Relaxed structures: TiBr3

Sheets with different numbers of (0001) layers were taken from layered TiBr3, stacked as in the bulk. Each sheet stands free in vacuum, and its atoms and in-plane lattice relaxed.

TiBr3 (R-3), spin-polarized, relaxed in LDA (CP2K):
{"group": "R-3", "cell": {"a": 6.179, "c": 18.069}, "sites": [["Br", "18f", 0.0003, 0.3366, 0.9178], ["Ti", "6c", 0, 0, 0.3334]]}
